TlAl3P4 (P3m1)

This crystal was modelled from InAl3P4 (P3m1; itself made from AlP by substitution) by replacing In by Tl.

r2SCAN: meta-GGA DFT (our DFT code), gave the structure
HSE06: hybrid DFT (our DFT code), relaxed for itself
PBEsol: plane-wave DFT (our DFT code), relaxed for itself

Computing times, on virtual CPUs of a shared AMD EPYC server
Method | k-points | One run
r2SCAN (our DFT code) | 10×10×3 | 44 s on 1 CPU
r2SCAN (VASP) | 10×10×3 | not given
PBEsol (our DFT code) | 10×10×3 | 26 s on 1 CPU
rSCAN (GPAW) | 10×10×3 | not given
B1WC (VASP) | 5×5×2 | not given
HSE06 (our DFT code) | 10×10×3 | 47 s on 4 CPUs
RPA@r2SCAN (VASP) | n/a | not given
One run is the wall time to compute the 8-atom cell from scratch, at fixed geometry with those k-points, plus any analysis of its bands, orbitals and charges, which differs between methods. Semilocal runs correct the energies, forces and stresses of B1WC (VASP) for a coarse k-mesh, and a single run's time leaves them out. The RPA's time for a cell covers about twenty starts of its program, on the primitive cell and several k-meshes, which count as one run.

Spin-orbit coupling is left out of the properties listed below, though the crystal holds Tl. The formation energy's elemental references include orthorhombic P.

Property | Method and value
Band gap (eV) | r2SCAN gives 1.14, HSE06 gives 1.56, PBEsol gives 0.83
Formation energy (eV/atom) | r2SCAN gives −0.480, HSE06 gives −0.471, PBEsol gives −0.344
Volume per atom (Å³) | r2SCAN gives 22.09, HSE06 gives 22.02, PBEsol gives 21.92
Bulk modulus (GPa) | HSE06 gives 81, PBEsol gives 78
Harmonic-mean electron mass (m_e) | r2SCAN gives 0.429, HSE06 gives 0.399, PBEsol gives 0.382
Harmonic-mean hole mass (m_e) | r2SCAN gives 0.32, HSE06 gives 0.31, PBEsol gives 0.28

In r2SCAN the gap is indirect; the valence edge is mainly P p.

At 0 K, r2SCAN finds no imaginary vibration at the zone centre. The RPA's numerical error is about 5 meV per atom in a crystal with a clear gap and 15 in one without, or at times three times that, so it doesn't resolve smaller differences. In RPA@r2SCAN (VASP), at the r2SCAN geometry, this crystal's formation energy from the elements is −0.516 eV/atom.

{"space_group": "P3m1 (No. 156)", "abc_angstrom": [3.953, 3.953, 13.058], "angles": [90, 90, 120], "sites": [["Al", "1a", 0, 0, 0.0091], ["Al", "1b", 0.3333, 0.6667, 0.2502], ["Al", "1a", 0, 0, 0.4902], ["P", "1a", 0, 0, 0.1916], ["P", "1b", 0.3333, 0.6667, 0.4325], ["P", "1a", 0, 0, 0.6708], ["P", "1b", 0.3333, 0.6667, 0.9521], ["Tl", "1b", 0.3333, 0.6667, 0.7536]]}

Al has 4 P at 2.36 to 2.41 Å; Tl has 4 P at 2.53 to 2.59 Å.